Relaxed structures: SnGeSTe

In SnGeSTe, a fraction x of the Te atoms was replaced by Se. Every composition used one cell of 12 atoms with 3 of these sites, and the atoms and the lattice relaxed.

SnGeSTe (Cm), relaxed in r2SCAN:
{"group": "Cm", "cell": {"a": 7.151, "b": 4.128, "c": 7.711, "beta": 108.02}, "sites": [["Ge", "2a", 0.4712, 0.5, 0.9972], ["S", "2a", 0.2306, 0.5, 0.2761], ["Sn", "2a", 0.4564, 0, 0.4531], ["Te", "2a", 0.2368, 0, 0.7946]]}

Sn3Ge3S3Te2Se (Cm), relaxed in r2SCAN:
{"group": "Cm", "cell": {"a": 7.057, "b": 12.248, "c": 7.693, "beta": 107.91}, "sites": [["Ge", "2a", 0.4896, 0.5, 0.0113], ["Ge", "4b", 0.0082, 0.3408, 0.0025], ["S", "2a", 0.2575, 0, 0.7279], ["S", "4b", 0.235, 0.3257, 0.7275], ["Se", "2a", 0.2298, 0.5, 0.1847], ["Sn", "2a", 0.0164, 0.5, 0.5429], ["Sn", "4b", 0.0133, 0.1656, 0.545], ["Te", "4b", 0.2362, 0.1662, 0.21]]}

Sn3Ge3S3Te2Se (Cm), relaxed in PBEsol:
{"group": "Cm", "cell": {"a": 7.028, "b": 12.223, "c": 7.215, "beta": 109.28}, "sites": [["Ge", "2a", 0.0054, 0, 0.0009], ["Ge", "4b", 0.4837, 0.1587, 0.014], ["S", "2a", 0.2206, 0.5, 0.2577], ["S", "4b", 0.2445, 0.1767, 0.2559], ["Se", "2a", 0.2507, 0, 0.801], ["Sn", "2a", 0.4683, 0, 0.4675], ["Sn", "4b", 0.4785, 0.3362, 0.4647], ["Te", "4b", 0.2474, 0.3344, 0.7833]]}

Sn3Ge3S3TeSe2 (Cm), relaxed in PBEsol:
{"group": "Cm", "cell": {"a": 6.952, "b": 12.096, "c": 7.146, "beta": 109.34}, "sites": [["Ge", "2a", 0.3099, 0, 0.0128], ["Ge", "4b", 0.3307, 0.3238, 0.0004], ["S", "2a", 0.078, 0, 0.2559], ["S", "4b", 0.0635, 0.3405, 0.2547], ["Se", "4b", 0.0812, 0.168, 0.7917], ["Sn", "2a", 0.3145, 0.5, 0.4712], ["Sn", "4b", 0.3094, 0.168, 0.4726], ["Te", "2a", 0.0809, 0.5, 0.7842]]}

SnGeSSe (Cm), relaxed in r2SCAN:
{"group": "Cm", "cell": {"a": 6.885, "b": 3.976, "c": 7.602, "beta": 107.59}, "sites": [["Ge", "2a", 0.4667, 0.5, 0.9842], ["S", "2a", 0.2289, 0.5, 0.2708], ["Se", "2a", 0.2391, 0, 0.8013], ["Sn", "2a", 0.4603, 0, 0.4647]]}

SnGeSSe (Cm), relaxed in PBEsol (doubtful: it relaxed to a cell whose proportions differ from the given one's by over 8%):
{"group": "Cm", "cell": {"a": 6.889, "b": 3.979, "c": 7.028, "beta": 109.15}, "sites": [["Ge", "2a", 0.4731, 0.5, 0.0017], ["S", "2a", 0.2222, 0.5, 0.252], ["Se", "2a", 0.2338, 0, 0.7867], ["Sn", "2a", 0.4659, 0, 0.4807]]}
